Li2AlGaSSe3 (P1)

This crystal was modelled from Ag2Al2SSe3 (C2) by replacing 50% of the Al by Ga in an ordered pattern, then replacing Ag by Cu, then replacing Cu by Li.

Method
HSE06: hybrid DFT (VASP), gave the structure
r2SCAN: meta-GGA DFT (VASP), relaxed for itself
MACE-MPA-0: machine-learned potential, relaxed for itself

Computing times, on virtual CPUs of a shared Intel Xeon server
Method | k-points | One run
HSE06 (VASP) | 3×3×3 | 3.5 min on 8 CPUs
r2SCAN (VASP) | 5×5×5 | 9 min on 2 CPUs
MS2 (VASP) | 5×5×5 | 11 min on 2 CPUs
TM (VASP) | 5×5×5 | 8 min on 2 CPUs
r2SCAN0 (VASP) | 3×3×3 | 3.5 min on 6 CPUs
HSE06+BSE (VASP) | 5×5×5 | 42 min on 16 CPUs
MACE-MPA-0 | n/a | under 1 s on 1 CPU
One run is the wall time to compute the 8-atom cell from scratch, at fixed geometry with those k-points, plus any analysis of its bands, orbitals and charges, which differs between methods. Semilocal runs correct the energies, forces and stresses of HSE06 (VASP) for a coarse k-mesh, and a single run's time leaves them out. The time of a method with +BSE in its name includes its semilocal bands and screening, but not the run whose gap it borrows.

The formation energy's elemental references include the S8 molecule. The HSE06 k-mesh is coarse, which can put its gap about 0.05 eV off.

Structure
{"space_group": "P1 (No. 1)", "abc_angstrom": [5.766, 5.825, 6.693], "angles": [115.74, 114.87, 90.02], "sites": [["Ga", "1a", 0.6212, 0.3936, 0.7531], ["Al", "1a", 0.379, 0.6405, 0.2452], ["S", "1a", 0.4995, 0.7332, 0.0022], ["Se", "1a", 0.0024, 0.2872, 0.0034], ["Se", "1a", 0.2661, 0.0117, 0.4974], ["Se", "1a", 0.7321, 0.5149, 0.4977], ["Li", "1a", 0.1424, 0.8829, 0.7633], ["Li", "1a", 0.8573, 0.1188, 0.2376]]}

Stability
At 0 K, MACE-MPA-0 finds no imaginary vibration in a supercell of 64 atoms.

Properties
Band gap (eV): HSE06 gives 3.82, r2SCAN gives 3.35
Formation energy (eV/atom): HSE06 gives −1.176, r2SCAN gives −1.214, MACE-MPA-0 gives −1.044
Volume per atom (Å³): HSE06 gives 22.38, r2SCAN gives 22.33, MACE-MPA-0 gives 22.95
Bulk modulus (GPa): MACE-MPA-0 gives 35

In HSE06 the gap is direct; the valence edge is mainly Se p. r2SCAN0 typically makes a semiconductor's gap 0.7 eV too wide. The hybrid r2SCAN0 in the program VASP disagrees on the band gap, giving 4.80 eV. Excitons were added by the Bethe-Salpeter equation (HSE06+BSE, in VASP), on r2SCAN bands moved rigidly to the gap of HSE06. The equation's k-mesh and limited bands can put its refractive index 5% off, or 10% near the absorption edge. HSE06's gap is often 1 to 3 eV too narrow in a wide-gap crystal, and about 1 eV in a thin film, which puts the excitons too low by as much, and an index up to 15% too high. In HSE06+BSE, the mean refractive index at 589 nm is 2.52.